Relaxed structures from a DFT study of interstitial Pt in BN (P63/mmc)

They can include metastable forms and reference structures, such as a clean host or a free molecule. Learned potentials proposed many of the starting structures, and made any amorphous part.

A periodic cell (B48N48Pt, charge +1, net moment 1 μB), relaxed in r2SCAN+rVV10:
97
Lattice="3.7508 -6.4965 6.5286 -7.5016 0 6.5286 -5.001 -8.662 0" pbc="T T T"
B -2.488 -7.223 1.596
N -2.491 -5.778 1.588
B -1.242 -5.054 1.57
N -1.241 -3.61 1.631
B 0.012 -2.89 1.632
B -3.739 -9.387 1.654
N -3.738 -7.944 1.659
B -4.981 -7.223 1.741
N -4.988 -5.781 1.703
B -3.738 -5.059 1.667
N 0.007 -1.446 1.711
N -3.742 -3.615 1.761
B -2.485 -2.906 1.798
N -6.228 -7.946 1.88
B -1.227 -0.732 1.875
N -2.479 -1.469 2.006
B -0.007 -5.738 4.464
N 1.262 -5.044 4.534
N 0 -7.224 4.555
N -1.276 -5.044 4.551
B -3.752 -12.267 4.723
B -1.28 -7.963 4.679
N -2.514 -7.23 4.71
B -2.524 -5.784 4.699
N -5.007 -11.562 4.803
N -2.506 -11.557 4.844
N -1.255 -9.391 4.796
B -1.264 -3.606 4.758
B -5.007 -10.118 4.911
B -2.508 -10.115 4.853
N -3.756 -9.395 4.892
B -3.761 -7.953 4.855
N -5.006 -7.235 4.935
B -5.01 -5.792 4.928
N -3.757 -5.068 4.865
B -3.758 -3.624 4.931
N -2.507 -2.902 4.924
B -7.506 -10.121 4.996
N -8.758 -9.398 5.025
N -6.255 -9.4 4.982
B -8.76 -7.953 5.022
B -6.258 -7.955 4.983
N -7.509 -7.234 4.998
B -7.508 -5.789 4.975
N -6.257 -5.068 4.964
B -6.257 -3.626 4.961
N -5.006 -2.904 4.99
B -5.008 -1.461 5.006
Pt 0.032 -6.505 6.541
N -9.993 -10.108 8.137
N -7.491 -10.113 8.139
B -8.741 -9.389 8.121
B -6.24 -9.392 8.136
N -8.739 -7.945 8.103
N -6.239 -7.948 8.103
B -7.489 -7.221 8.074
B -4.991 -7.221 8.139
N -7.492 -5.776 8.071
N -4.989 -5.778 8.119
B -6.239 -5.054 8.082
N -6.242 -3.61 8.099
B -4.991 -2.889 8.125
B -7.494 -11.553 8.192
N -4.989 -10.117 8.18
B -3.741 -9.394 8.222
N -3.743 -7.948 8.224
B -3.745 -5.055 8.209
N -3.74 -3.614 8.165
N -6.243 -12.281 8.283
N -3.739 -12.28 8.312
B -4.991 -11.556 8.261
B -2.486 -11.558 8.262
N -2.493 -10.118 8.261
B -3.711 -13.708 8.425
B -1.248 -9.407 8.371
B -2.509 -7.23 8.391
N -2.502 -5.782 8.37
B -1.269 -5.046 8.405
N -1.264 -7.969 8.549
N 0.01 -5.787 8.532
B 0.002 -7.274 8.623
B -6.223 -7.968 11.199
N -4.99 -7.23 11.225
B -4.991 -5.781 11.217
N -6.253 -9.396 11.317
N -8.759 -13.726 11.387
B -8.758 -12.28 11.399
N -7.509 -11.556 11.437
B -7.506 -10.118 11.357
B -5.001 -10.123 11.41
N -3.755 -9.398 11.434
B -3.748 -7.956 11.389
B -7.509 -14.45 11.474
N -6.26 -13.726 11.519
B -6.259 -12.282 11.482
N -5.008 -11.563 11.475
N -2.506 -7.231 11.49

A periodic cell (B100N100Pt, charge +1, net moment 1 μB), relaxed in r2SCAN+rVV10:
201
Lattice="12.5026 0 0 6.2513 10.8276 0 0 0 13.0573" pbc="T T T"
B 6.258 3.612 1.544
N 6.259 5.057 1.544
B 7.512 5.781 1.543
N 1.258 0.726 1.612
N 3.759 0.726 1.603
N 6.259 0.726 1.599
N 8.76 0.726 1.611
N 11.26 0.726 1.617
B 2.508 1.447 1.6
B 5.008 1.445 1.585
B 7.51 1.445 1.587
B 10.01 1.448 1.604
B 12.51 1.448 1.612
N 2.508 2.891 1.593
N 5.008 2.891 1.568
N 7.509 2.891 1.567
N 10.01 2.892 1.591
N 12.51 2.892 1.613
B 3.756 3.613 1.572
B 8.762 3.613 1.568
B 11.261 3.614 1.603
B 13.76 3.613 1.606
N 3.757 5.057 1.571
N 8.76 5.057 1.558
N 11.26 5.057 1.61
N 13.76 5.057 1.618
B 5.005 5.781 1.551
B 10.012 5.779 1.589
B 12.51 5.779 1.623
B 15.009 5.78 1.602
N 5.008 7.223 1.571
N 7.51 7.223 1.557
N 10.01 7.222 1.6
N 12.511 7.223 1.637
N 15.011 7.223 1.626
B 6.258 7.946 1.572
B 8.76 7.945 1.582
B 11.261 7.944 1.621
B 13.76 7.945 1.636
B 16.26 7.946 1.607
N 6.259 9.388 1.6
N 8.76 9.388 1.603
N 11.26 9.388 1.623
N 13.76 9.388 1.638
N 16.261 9.389 1.625
B 7.51 10.11 1.604
B 10.01 10.109 1.61
B 12.51 10.109 1.621
B 15.01 10.11 1.624
B 17.511 10.11 1.612
B 6.244 5.097 4.443
N 6.243 3.61 4.545
N 4.977 5.79 4.527
N 7.511 5.791 4.511
B 8.761 5.054 4.645
B 4.964 2.869 4.656
B 7.524 2.869 4.652
N 3.732 3.606 4.68
N 8.756 3.606 4.669
B 3.727 5.053 4.661
B 4.987 7.232 4.702
B 7.501 7.232 4.687
B 3.738 0.716 4.843
B 6.243 0.717 4.81
N 4.991 1.442 4.775
N 7.495 1.442 4.778
B 2.484 2.881 4.81
B 10.003 2.882 4.808
N 9.994 5.771 4.798
N 14.996 5.771 4.814
B 9.996 7.217 4.834
N 6.244 7.937 4.753
N 8.746 7.939 4.814
N 16.245 7.939 4.84
B 1.241 0.717 4.891
B 8.749 0.717 4.855
B 11.246 0.717 4.898
N 2.492 1.44 4.859
N 9.995 1.44 4.869
N 12.495 1.439 4.903
B 12.495 2.881 4.889
N 11.246 3.605 4.87
N 13.744 3.605 4.873
B 11.247 5.048 4.864
B 13.743 5.048 4.87
N 12.494 5.77 4.905
B 12.495 7.215 4.903
B 14.994 7.217 4.855
N 11.244 7.937 4.896
N 13.745 7.937 4.91
B 6.244 9.383 4.856
B 8.744 9.383 4.865
B 11.244 9.381 4.89
B 13.745 9.381 4.901
B 16.246 9.383 4.892
N 7.494 10.101 4.883
N 9.994 10.104 4.884
N 12.495 10.107 4.886
N 14.995 10.104 4.906
N 17.497 10.101 4.899
Pt 6.257 4.329 6.526
N 11.26 0.725 8.142
B 12.511 1.447 8.149
N 12.511 2.892 8.148
N 16.262 9.386 8.141
B 17.511 10.108 8.149
N 1.259 0.725 8.157
N 3.757 0.723 8.241
N 8.761 0.723 8.211
B 2.507 1.444 8.219
B 10.011 1.445 8.197
N 10.01 2.892 8.242
B 11.263 3.615 8.187
B 13.759 3.614 8.185
N 11.262 5.058 8.186
N 13.76 5.057 8.177
B 12.511 5.781 8.164
B 15.003 5.78 8.235
N 10.011 7.222 8.204
N 12.511 7.223 8.152
N 15.01 7.221 8.175
B 6.259 7.945 8.241
B 8.765 7.946 8.217
B 11.262 7.945 8.169
B 13.759 7.945 8.152
B 16.256 7.945 8.19
N 6.26 9.383 8.165
N 8.76 9.386 8.174
N 11.26 9.388 8.175
N 13.76 9.388 8.152
B 7.51 10.108 8.164
B 10.009 10.107 8.193
B 12.51 10.107 8.198
B 15.011 10.107 8.158
N 6.259 0.725 8.3
B 7.516 1.429 8.349
N 2.509 2.891 8.251
B 10.019 5.781 8.252
N 5.007 7.22 8.267
N 7.511 7.22 8.282
B 5.002 1.43 8.367
B 3.742 3.608 8.402
B 8.776 3.609 8.395
N 3.748 5.056 8.372
N 8.772 5.056 8.381
B 4.979 5.793 8.393
B 7.539 5.793 8.4
N 4.991 2.871 8.542
N 7.526 2.872 8.524
N 6.26 5.051 8.505
B 6.258 3.565 8.609
B 1.242 0.719 11.429
B 8.745 0.717 11.444
B 11.245 0.718 11.415
N 2.493 1.44 11.45
N 9.995 1.44 11.425
N 12.494 1.44 11.413
B 12.495 2.883 11.427
N 11.245 3.606 11.434
N 13.745 3.606 11.439
B 11.245 5.05 11.447
B 13.745 5.049 11.446
N 12.495 5.771 11.438
B 12.495 7.215 11.439
B 14.995 7.215 11.444
N 11.245 7.937 11.441
N 13.746 7.936 11.432
N 16.246 7.936 11.438
B 6.244 9.382 11.431
B 8.744 9.381 11.443
B 11.245 9.38 11.449
B 13.745 9.38 11.438
B 16.247 9.381 11.425
N 7.494 10.103 11.429
N 9.994 10.102 11.45
N 14.996 10.101 11.424
N 17.496 10.102 11.413
B 3.742 0.718 11.469
B 6.244 0.716 11.48
N 4.993 1.439 11.494
N 7.494 1.439 11.481
B 2.491 2.884 11.46
B 4.991 2.881 11.507
B 7.497 2.881 11.502
B 9.996 2.883 11.452
N 3.742 3.606 11.491
N 6.244 3.605 11.508
N 8.745 3.605 11.483
B 3.741 5.049 11.481
B 8.747 5.049 11.482
B 6.244 5.051 11.507
N 4.993 5.771 11.483
N 7.494 5.771 11.485
N 9.995 5.771 11.462
N 14.995 5.771 11.456
B 4.993 7.217 11.463
B 7.495 7.217 11.468
B 9.995 7.216 11.454
N 6.244 7.937 11.453
N 8.744 7.937 11.452
N 12.495 10.102 11.451

A periodic cell (B48N48Pt, charge +2, net moment 2 μB), relaxed in HSE06:
97
Lattice="3.7508 -6.4965 6.5286 -7.5016 0 6.5286 -5.001 -8.662 0" pbc="T T T"
B -2.471 -7.202 1.726
N -2.5 -5.773 1.69
B -1.244 -5.056 1.654
B -3.747 -5.045 1.722
N -3.749 -3.61 1.68
N -1.251 -3.609 1.686
B -2.505 -2.893 1.719
B 0 -2.918 1.721
N -6.254 -7.937 1.845
N -5.002 -5.761 1.792
N -2.512 -1.447 1.786
B -3.712 -9.405 1.9
N -3.748 -7.938 1.853
B -5 -7.174 1.904
N 0.001 -1.445 1.85
B -1.287 -0.741 1.9
N 1.237 -5.044 4.747
B -3.759 -12.261 4.844
B -8.742 -7.938 4.837
B -0.014 -5.771 4.836
B -6.247 -3.62 4.828
B -4.973 -1.46 4.817
N -5.002 -11.547 4.91
N -2.501 -11.549 4.868
B -7.498 -10.109 4.925
B -5.002 -10.104 4.946
B -2.502 -10.101 4.92
N -8.752 -9.382 4.872
N -6.252 -9.382 4.936
N -3.751 -9.382 4.937
N -1.252 -9.382 4.915
B -6.251 -7.939 4.94
B -1.257 -7.939 4.911
N -7.501 -7.216 4.893
N -5.002 -7.217 4.939
N -2.502 -7.217 4.936
N -0.002 -7.217 4.857
B -7.503 -5.773 4.877
B -5 -5.773 4.931
B -2.503 -5.773 4.933
N -6.253 -5.053 4.892
N -3.751 -5.052 4.936
N -1.252 -5.051 4.905
B -3.747 -3.613 4.917
B -1.252 -3.608 4.921
N -5.002 -2.887 4.864
N -2.502 -2.886 4.933
B -3.752 -7.938 4.954
Pt 3.75 -6.496 6.527
N -6.251 -12.271 8.121
B -7.5 -11.548 8.133
B -5.006 -11.544 8.136
N -7.501 -10.105 8.149
N -5.001 -10.104 8.118
B -6.25 -9.383 8.121
B -3.753 -9.383 8.123
N -6.251 -7.939 8.118
N -3.751 -7.939 8.115
B -7.496 -7.217 8.142
B -5.001 -7.219 8.1
B -2.501 -7.218 8.114
N -7.5 -5.775 8.139
N -5.002 -5.774 8.117
N -2.501 -5.774 8.118
B -6.25 -5.056 8.134
B -3.751 -5.052 8.108
B -1.255 -5.048 8.129
N -3.751 -3.61 8.143
B -3.779 -13.696 8.237
N -3.751 -12.269 8.19
B -2.506 -11.537 8.225
N -2.5 -10.103 8.161
B -8.739 -9.385 8.218
B -1.25 -9.384 8.177
N -8.751 -7.94 8.197
N -1.252 -7.941 8.16
B -0.012 -7.218 8.217
N -0.001 -5.774 8.181
N -6.252 -3.608 8.186
B -4.994 -2.895 8.21
N -9.99 -10.112 8.307
B -3.753 -7.982 11.149
B -7.466 -14.416 11.153
N -8.753 -13.712 11.203
N -5.005 -7.218 11.201
N -2.499 -7.22 11.208
B -5.041 -5.752 11.154
N -6.241 -13.709 11.267
B -6.247 -12.263 11.335
B -8.754 -12.239 11.333
B -5.006 -10.111 11.332
N -3.75 -9.395 11.261
B -6.282 -7.954 11.328
N -7.502 -11.548 11.367
N -5.004 -11.547 11.373
B -7.509 -10.101 11.4
N -6.254 -9.384 11.364

A periodic cell (B48N48Pt, charge +1, net moment 1 μB), relaxed in HSE06:
97
Lattice="3.7508 -6.4965 6.5286 -7.5016 0 6.5286 -5.001 -8.662 0" pbc="T T T"
B -2.479 -7.213 1.703
N -2.487 -5.772 1.676
B -3.734 -5.052 1.708
B -1.237 -5.051 1.655
N -3.738 -3.611 1.719
N -1.237 -3.607 1.746
B -3.721 -9.384 1.827
N -3.727 -7.938 1.827
N -4.988 -5.774 1.751
B -2.492 -2.9 1.821
B 0.018 -2.899 1.773
B -4.959 -7.202 1.857
N 0.026 -1.456 1.945
N -6.24 -7.94 1.965
N -2.503 -1.459 1.985
B -1.24 -0.763 2.056
N 1.249 -5.038 4.58
N 0.001 -7.218 4.697
B -0.005 -5.772 4.698
B -3.745 -12.258 4.753
N -2.489 -11.55 4.78
N -1.239 -9.385 4.849
B -1.247 -7.943 4.822
N -1.239 -5.055 4.847
N -4.989 -11.551 4.897
B -2.489 -10.106 4.871
N -8.741 -9.384 4.936
N -3.737 -9.387 4.941
B -8.741 -7.941 4.917
B -3.739 -7.942 4.946
N -2.489 -7.221 4.899
B -7.49 -5.772 4.93
B -2.492 -5.778 4.903
N -6.239 -5.053 4.934
N -3.739 -5.054 4.944
B -6.236 -3.612 4.881
B -3.739 -3.611 4.945
B -1.239 -3.611 4.907
N -4.989 -2.888 4.905
B -4.983 -1.447 4.857
B -7.492 -10.109 4.972
B -4.988 -10.107 4.954
N -6.24 -9.386 4.98
B -6.241 -7.94 4.986
N -7.492 -7.217 4.956
N -4.99 -7.22 4.967
B -4.989 -5.776 4.955
N -2.487 -2.89 4.963
Pt 2.513 -6.494 6.529
N -6.238 -12.269 8.149
B -7.489 -11.545 8.109
N -7.489 -10.102 8.11
N -4.988 -10.104 8.119
B -6.239 -9.381 8.098
B -3.737 -9.384 8.123
N -6.237 -7.936 8.086
N -3.735 -7.94 8.098
B -7.489 -7.214 8.108
B -4.986 -7.216 8.068
B -2.486 -7.215 8.137
N -7.49 -5.77 8.114
N -4.988 -5.771 8.074
N -2.487 -5.772 8.118
B -6.24 -5.049 8.1
B -3.736 -5.048 8.082
N -3.739 -3.604 8.092
B -4.987 -2.884 8.147
B -4.992 -11.544 8.172
B -2.487 -11.545 8.238
N -9.989 -10.101 8.207
N -2.486 -10.107 8.17
B -8.736 -9.378 8.151
B -1.237 -9.385 8.213
N -8.738 -7.936 8.155
N -1.236 -7.94 8.221
B -1.243 -5.048 8.196
N -6.239 -3.606 8.157
N -3.74 -12.27 8.26
N 0.002 -5.774 8.344
B -3.768 -13.697 8.378
B -0.001 -7.221 8.37
B -4.987 -5.731 10.998
N -8.724 -13.696 11.069
N -4.989 -7.216 11.087
B -7.476 -14.432 11.212
B -8.735 -12.256 11.234
B -6.269 -7.955 11.196
B -3.709 -7.956 11.203
N -2.478 -7.218 11.238
N -7.489 -11.545 11.335
B -7.494 -10.105 11.345
B -4.989 -10.108 11.343
N -6.24 -9.382 11.302
N -3.737 -9.383 11.321
N -6.241 -13.714 11.362
B -6.24 -12.268 11.369
N -4.991 -11.546 11.412

A periodic cell (B48N48Pt), relaxed in HSE06:
97
Lattice="3.7508 -6.4965 6.5286 -7.5016 0 6.5286 -5.001 -8.662 0" pbc="T T T"
N -0.023 -1.511 1.224
N -3.748 -7.988 1.323
N -6.261 -7.985 1.447
B -1.257 -0.773 1.401
B -5.018 -7.257 1.487
B -2.479 -7.26 1.49
N -1.251 -3.655 1.549
N -5 -5.819 1.602
N -2.497 -5.821 1.583
B -3.747 -5.098 1.62
B -1.247 -5.096 1.593
B -2.499 -2.932 1.592
N -2.501 -1.488 1.56
N -3.748 -3.654 1.669
Pt -3.735 -8.682 3.287
B -4.987 -1.45 4.834
B -3.738 -12.266 4.939
N -8.739 -9.385 4.866
B -8.738 -7.942 4.886
B -7.49 -5.776 4.938
N 1.264 -5.047 4.892
B -6.239 -3.612 4.871
B -3.737 -3.613 4.94
N -4.986 -2.894 4.856
N -2.486 -2.886 4.936
N -4.987 -11.541 4.976
N -2.486 -11.544 4.957
B -7.492 -10.104 4.955
N -7.489 -7.219 4.972
N 0.017 -7.213 5.003
B 0.015 -5.769 4.969
N -6.241 -5.051 4.964
N -1.233 -5.045 5.013
B -1.236 -3.605 4.967
B -5.006 -10.102 5.07
B -2.465 -10.105 5.074
N -6.251 -9.377 5.094
N -1.222 -9.376 5.119
B -6.245 -7.93 5.136
B -4.997 -5.763 5.128
N -3.737 -5.051 5.071
N -3.735 -9.376 5.239
B -1.228 -7.927 5.164
B -2.479 -5.762 5.152
B -3.738 -7.888 5.301
N -5.013 -7.189 5.325
N -2.462 -7.189 5.34
N -9.973 -10.174 7.768
B -11.25 -9.477 7.792
B -7.506 -2.939 7.941
B -8.74 -9.433 7.954
N -8.736 -7.985 7.993
N -6.249 -3.65 8.023
B -4.989 -2.938 7.964
B -3.75 -13.756 8.118
N -7.497 -10.145 8.119
B -7.495 -7.26 8.134
N -3.744 -3.649 8.129
N -6.247 -12.309 8.214
N -3.748 -12.312 8.19
B -7.496 -11.587 8.154
B -4.997 -11.587 8.223
B -2.498 -11.591 8.194
N -4.997 -10.143 8.249
B -6.249 -9.421 8.205
B -1.245 -9.424 8.243
N -6.249 -7.979 8.224
B 0.005 -7.257 8.183
N -7.499 -5.815 8.154
N -4.999 -5.808 8.236
N 0.002 -5.812 8.183
B -6.248 -5.088 8.152
B -3.748 -5.088 8.221
B -1.248 -5.09 8.228
N -2.497 -10.147 8.253
B -3.746 -9.42 8.277
N -3.746 -7.975 8.286
N -1.243 -7.98 8.26
B -4.999 -7.253 8.257
B -2.493 -7.254 8.275
N -2.498 -5.81 8.267
B -7.491 -14.439 11.344
B -3.74 -7.943 11.344
N -2.487 -7.221 11.333
N -8.74 -13.711 11.367
N -6.239 -13.718 11.373
B -8.738 -12.268 11.424
B -6.238 -12.274 11.398
N -4.988 -11.552 11.407
N -7.487 -11.548 11.431
B -4.988 -10.108 11.392
N -6.236 -9.385 11.437
N -3.738 -9.387 11.352
B -6.24 -7.941 11.436
N -4.991 -7.218 11.359
B -4.989 -5.774 11.376
B -7.485 -10.104 11.503

A periodic cell (B48N48Pt, charge -1, net moment 1 μB), relaxed in HSE06:
97
Lattice="3.7508 -6.4965 6.5286 -7.5016 0 6.5286 -5.001 -8.662 0" pbc="T T T"
B -2.493 -7.212 1.701
N -2.49 -5.766 1.689
B -3.74 -5.044 1.718
B -1.238 -5.039 1.688
N -3.739 -3.604 1.738
N -3.737 -7.932 1.83
N -4.989 -5.765 1.753
N -1.237 -3.601 1.813
B -3.731 -9.383 1.872
B -4.992 -7.204 1.894
B -2.495 -2.88 1.876
B 0.024 -2.882 1.858
B -1.235 -0.713 1.916
N -6.242 -7.894 2.07
N -2.519 -1.453 2.054
N 0.047 -1.457 2.057
N -0.006 -7.203 4.665
B 0.004 -5.762 4.734
N 1.247 -5.033 4.686
B -3.742 -12.269 4.833
N -2.488 -11.543 4.85
N -1.236 -9.375 4.831
B -1.235 -7.927 4.804
B -6.246 -3.6 4.809
B -4.994 -1.428 4.836
N -4.991 -11.542 4.948
B -2.483 -10.101 4.896
N -8.742 -9.373 4.949
B -8.741 -7.931 4.928
N -2.489 -7.209 4.903
B -7.49 -5.767 4.903
B -4.991 -5.766 4.949
B -2.491 -5.766 4.91
N -6.24 -5.045 4.898
N -3.741 -5.043 4.941
N -1.245 -5.042 4.873
B -3.745 -3.597 4.938
B -1.241 -3.6 4.939
N -4.992 -2.877 4.872
B -7.492 -10.095 4.978
B -4.988 -10.099 4.975
N -6.239 -9.376 5.011
N -3.734 -9.377 4.968
B -6.239 -7.932 4.985
B -3.737 -7.933 4.961
N -7.491 -7.209 4.971
N -4.987 -7.209 4.984
N -2.492 -2.879 4.979
Pt 2.515 -7.216 6.347
N -6.244 -7.931 8.043
N -3.734 -7.933 8.044
N -4.988 -5.763 8.047
N -6.237 -12.264 8.145
B -7.488 -11.541 8.112
N -7.489 -10.097 8.099
N -4.989 -10.099 8.089
N -2.487 -10.097 8.139
B -6.239 -9.373 8.073
B -3.737 -9.375 8.089
N -8.744 -7.932 8.144
B -7.493 -7.207 8.097
B -4.989 -7.209 8.059
B -2.486 -7.211 8.116
N -7.492 -5.762 8.125
N -2.482 -5.766 8.11
B -6.237 -5.043 8.123
B -3.736 -5.046 8.086
N -3.737 -3.601 8.109
B -4.986 -11.542 8.157
B -2.485 -11.538 8.224
N -9.986 -10.098 8.236
B -8.74 -9.376 8.152
B -1.236 -9.377 8.203
N -1.24 -7.934 8.208
B -1.228 -5.048 8.189
N -6.235 -3.602 8.212
B -4.986 -2.879 8.184
N -3.737 -12.257 8.251
N 0.014 -5.77 8.331
B -3.736 -13.697 8.403
B 0.006 -7.22 8.382
N -4.989 -7.208 10.731
N -8.727 -13.696 11.193
B -4.989 -10.104 11.23
N -6.241 -9.391 11.172
N -3.735 -9.393 11.187
B -6.226 -7.923 11.165
B -3.753 -7.924 11.179
N -2.472 -7.203 11.21
B -4.99 -5.783 11.185
B -7.484 -14.425 11.254
B -8.737 -12.269 11.307
N -7.488 -11.542 11.337
B -7.483 -10.097 11.294
N -6.236 -13.704 11.379
B -6.239 -12.262 11.36
N -4.987 -11.545 11.356

A periodic cell (B48N48Pt, charge -2), relaxed in HSE06:
97
Lattice="3.7508 -6.4965 6.5286 -7.5016 0 6.5286 -5.001 -8.662 0" pbc="T T T"
B -2.488 -7.213 1.674
N -4.986 -5.766 1.713
N -2.486 -5.768 1.673
B -3.733 -5.047 1.687
B -1.227 -5.048 1.694
N -3.733 -3.605 1.702
B -3.731 -9.378 1.802
N -3.74 -7.932 1.78
B -4.986 -7.203 1.829
N -1.234 -3.602 1.781
B -2.487 -2.886 1.817
B 0.023 -2.883 1.801
N -6.239 -7.91 1.983
N -2.503 -1.448 1.968
N 0.031 -1.444 1.968
B -1.237 -0.713 1.951
N 0.006 -7.197 4.66
B 0.004 -5.762 4.717
N 1.248 -5.047 4.668
B -3.735 -12.289 4.813
N -2.486 -11.546 4.834
N -1.231 -9.376 4.824
B -1.216 -7.923 4.801
B -6.264 -3.586 4.805
B -5.014 -1.422 4.814
N -4.988 -11.547 4.928
B -2.478 -10.102 4.888
N -8.745 -9.374 4.926
B -8.742 -7.931 4.916
N -2.483 -7.207 4.906
B -7.489 -5.766 4.908
B -2.494 -5.764 4.913
N -6.242 -5.04 4.905
N -3.747 -5.041 4.945
N -1.251 -5.038 4.861
B -3.754 -3.594 4.932
B -1.242 -3.6 4.924
N -4.998 -2.874 4.861
B -7.496 -10.094 4.974
B -4.986 -10.105 4.98
N -6.239 -9.376 5.01
N -3.735 -9.378 4.966
B -6.237 -7.929 5.007
B -3.731 -7.931 4.974
N -7.489 -7.21 4.972
N -4.985 -7.21 4.992
B -4.996 -5.764 4.965
N -2.496 -2.877 4.96
Pt 2.513 -7.214 6.294
N -6.24 -12.263 8.139
B -7.494 -11.538 8.098
N -7.495 -10.098 8.087
N -2.48 -10.102 8.136
B -8.741 -9.374 8.13
N -8.749 -7.933 8.133
N -3.74 -3.596 8.096
N -3.738 -12.261 8.228
B -4.991 -11.532 8.167
B -2.486 -11.538 8.2
N -9.993 -10.095 8.187
N -4.988 -10.097 8.156
B -6.243 -9.357 8.159
B -3.733 -9.359 8.179
B -1.234 -9.377 8.184
N -6.256 -7.94 8.231
N -3.721 -7.941 8.239
N -1.228 -7.937 8.188
B -7.479 -7.221 8.183
B -2.497 -7.221 8.199
N -7.488 -5.766 8.194
N -4.988 -5.751 8.235
N -2.488 -5.766 8.174
B -6.221 -5.049 8.202
B -3.756 -5.05 8.168
B -1.244 -5.048 8.194
N -6.24 -3.594 8.185
B -4.989 -2.879 8.155
B -3.742 -13.698 8.348
B 0.007 -7.214 8.327
N 0.013 -5.766 8.299
B -4.99 -7.212 8.694
N -4.99 -7.208 10.314
B -7.483 -14.425 11.228
N -8.725 -13.709 11.174
B -4.989 -10.105 11.219
N -6.229 -9.385 11.169
N -3.747 -9.385 11.181
B -6.147 -7.878 11.171
B -3.832 -7.878 11.175
N -2.483 -7.198 11.189
B -4.987 -5.874 11.177
B -8.737 -12.285 11.285
B -6.238 -12.261 11.347
N -7.487 -11.543 11.32
B -7.467 -10.089 11.281
N -6.229 -13.701 11.362
N -4.985 -11.552 11.353

A periodic cell (B48N48Pt, charge +4), relaxed in HSE06:
97
Lattice="3.7508 -6.4965 6.5286 -7.5016 0 6.5286 -5.001 -8.662 0" pbc="T T T"
Pt -5 -8.666 0.013
B -2.456 -7.199 1.596
N -2.502 -5.78 1.618
B -1.241 -5.062 1.61
N -1.249 -3.611 1.621
B 0.003 -2.94 1.6
N -6.23 -7.954 1.656
N -3.773 -7.956 1.652
B -3.741 -5.042 1.699
N -3.75 -3.612 1.687
B -2.508 -2.905 1.7
N 0.001 -1.423 1.657
N -5.001 -5.76 1.781
N -2.516 -1.455 1.782
B -3.687 -9.424 1.853
B -5.001 -7.15 1.86
B -1.31 -0.759 1.857
N 1.232 -5.041 4.773
B -3.765 -12.251 4.865
N -5.004 -11.544 4.889
N -2.501 -11.55 4.93
B -7.494 -10.112 4.921
B -5.003 -10.102 4.904
B -2.503 -10.095 4.929
N -8.754 -9.382 4.926
N -6.251 -9.382 4.874
N -3.751 -9.382 4.881
N -1.251 -9.383 4.949
B -8.731 -7.94 4.851
B -6.248 -7.939 4.89
B -3.749 -7.937 4.907
B -1.263 -7.94 4.937
N -7.499 -7.217 4.861
N -5 -7.218 4.868
N -2.501 -7.218 4.914
N 0 -7.216 4.935
B -7.499 -5.775 4.859
B -4.997 -5.775 4.9
B -2.506 -5.774 4.921
B -0.026 -5.771 4.868
N -6.251 -5.055 4.875
N -3.752 -5.053 4.923
N -1.255 -5.051 4.903
B -6.241 -3.628 4.854
B -3.742 -3.616 4.934
B -1.254 -3.608 4.909
N -5.004 -2.885 4.931
N -2.502 -2.886 4.931
B -4.958 -1.469 4.948
B -3.795 -13.691 8.127
N -6.251 -12.275 8.143
N -3.749 -12.275 8.143
B -5.011 -11.544 8.14
N -8.754 -7.945 8.139
B -7.49 -7.221 8.137
N -7.502 -5.778 8.125
N 0.001 -5.779 8.148
B -6.25 -5.066 8.145
N -6.251 -3.611 8.144
B -7.499 -11.552 8.165
B -2.511 -11.532 8.22
N -7.498 -10.109 8.171
N -5.001 -10.108 8.152
N -2.502 -10.106 8.199
B -8.727 -9.39 8.206
B -6.247 -9.387 8.153
B -3.756 -9.386 8.174
B -1.254 -9.386 8.216
N -6.251 -7.943 8.161
N -3.753 -7.942 8.206
N -1.254 -7.943 8.213
B -5.003 -7.223 8.167
B -2.505 -7.221 8.184
B -0.022 -7.221 8.223
N -5.002 -5.778 8.193
N -2.501 -5.779 8.2
B -3.75 -5.059 8.169
B -1.259 -5.049 8.153
N -3.749 -3.617 8.185
B -4.987 -2.909 8.209
N -9.985 -10.12 8.301
B -7.442 -14.401 11.216
B -3.752 -8.011 11.213
B -5.066 -5.737 11.221
N -6.237 -13.706 11.292
N -3.752 -9.401 11.294
N -8.754 -13.739 11.417
B -6.245 -12.255 11.375
N -5.003 -11.548 11.388
B -5.012 -10.118 11.376
N -4.979 -7.204 11.422
N -2.524 -7.206 11.417
B -8.755 -12.221 11.475
N -7.504 -11.55 11.454
B -7.512 -10.099 11.464
N -6.251 -9.381 11.457
B -6.297 -7.962 11.478
